Relaxed structures: TiRh2Sn

Films of TiRh2Sn with (100) faces were cut to different thicknesses. Each has the bulk's composition, and bare surfaces. Indices refer to the conventional cell of the ordered crystal (I4/mmm). On the tetragonal axes of the simpler crystal in which Ti and Sn aren't told apart, (100) is of the type {110}. The in-plane lattice was held at the bulk's, and all atoms relaxed.

The (100) surface of TiRh2Sn (I4/mmm), 4.1 Å film, relaxed in r2SCAN:
8
Lattice="4.121 0 0 0 7.3084 0 0 0 15.0434" pbc="T T F"
Sn 2.061 0 6.144
Rh 0 2.017 6.631
Rh 0 5.291 6.631
Ti 2.061 3.654 6.783
Ti 0 0 8.26
Rh 2.061 1.637 8.412
Rh 2.061 5.671 8.412
Sn 0 3.654 8.899

The (100) surface of TiRh2Sn (I4/mmm), 4.1 Å film, relaxed in PBEsol:
8
Lattice="4.0868 0 0 0 7.3095 0 0 0 15.0434" pbc="T T F"
Sn 2.043 0 6.15
Rh 0 2.003 6.638
Rh 0 5.306 6.638
Ti 2.043 3.655 6.781
Ti 0 0 8.262
Rh 2.043 1.652 8.406
Rh 2.043 5.658 8.406
Sn 0 3.655 8.894

The (100) surface of TiRh2Sn (I4/mmm), 6.1 Å film, relaxed in r2SCAN:
12
Lattice="4.121 0 0 0 7.3084 0 0 0 17.0868" pbc="T T F"
Sn 2.061 0 6.234
Ti 2.061 3.654 6.496
Rh 0 1.793 6.61
Rh 0 5.515 6.61
Ti 0 0 8.543
Rh 2.061 1.902 8.543
Sn 0 3.654 8.543
Rh 2.061 5.406 8.543
Rh 0 1.793 10.477
Rh 0 5.515 10.477
Ti 2.061 3.654 10.591
Sn 2.061 0 10.853

The (100) surface of TiRh2Sn (I4/mmm), 6.1 Å film, relaxed in PBEsol:
12
Lattice="4.0868 0 0 0 7.3095 0 0 0 17.0868" pbc="T T F"
Sn 2.043 0 6.254
Ti 2.043 3.655 6.509
Rh 0 1.804 6.62
Rh 0 5.506 6.62
Ti 0 0 8.543
Rh 2.043 1.886 8.543
Sn 0 3.655 8.543
Rh 2.043 5.423 8.543
Rh 0 1.804 10.467
Rh 0 5.506 10.467
Ti 2.043 3.655 10.578
Sn 2.043 0 10.832

The (100) surface of TiRh2Sn (I4/mmm), 8.2 Å film, relaxed in r2SCAN:
16
Lattice="4.121 0 0 0 7.3084 0 0 0 19.1302" pbc="T T F"
Sn 2.061 0 6.188
Ti 2.061 3.654 6.523
Rh 0 1.808 6.61
Rh 0 5.5 6.61
Ti 0 0 8.427
Rh 2.061 1.871 8.526
Rh 2.061 5.437 8.526
Sn 0 3.654 8.585
Sn 2.061 0 10.545
Rh 0 1.783 10.604
Rh 0 5.525 10.604
Ti 2.061 3.654 10.703
Rh 2.061 1.846 12.52
Rh 2.061 5.463 12.52
Ti 0 0 12.607
Sn 0 3.654 12.943

The (100) surface of TiRh2Sn (I4/mmm), 8.2 Å film, relaxed in PBEsol:
16
Lattice="4.0868 0 0 0 7.3095 0 0 0 19.1302" pbc="T T F"
Sn 2.043 0 6.219
Ti 2.043 3.655 6.548
Rh 0 1.819 6.629
Rh 0 5.49 6.629
Ti 0 0 8.432
Rh 2.043 1.864 8.531
Rh 2.043 5.446 8.531
Sn 0 3.655 8.6
Sn 2.043 0 10.53
Rh 0 1.791 10.599
Rh 0 5.518 10.599
Ti 2.043 3.655 10.698
Rh 2.043 1.835 12.501
Rh 2.043 5.474 12.501
Ti 0 0 12.582
Sn 0 3.655 12.911
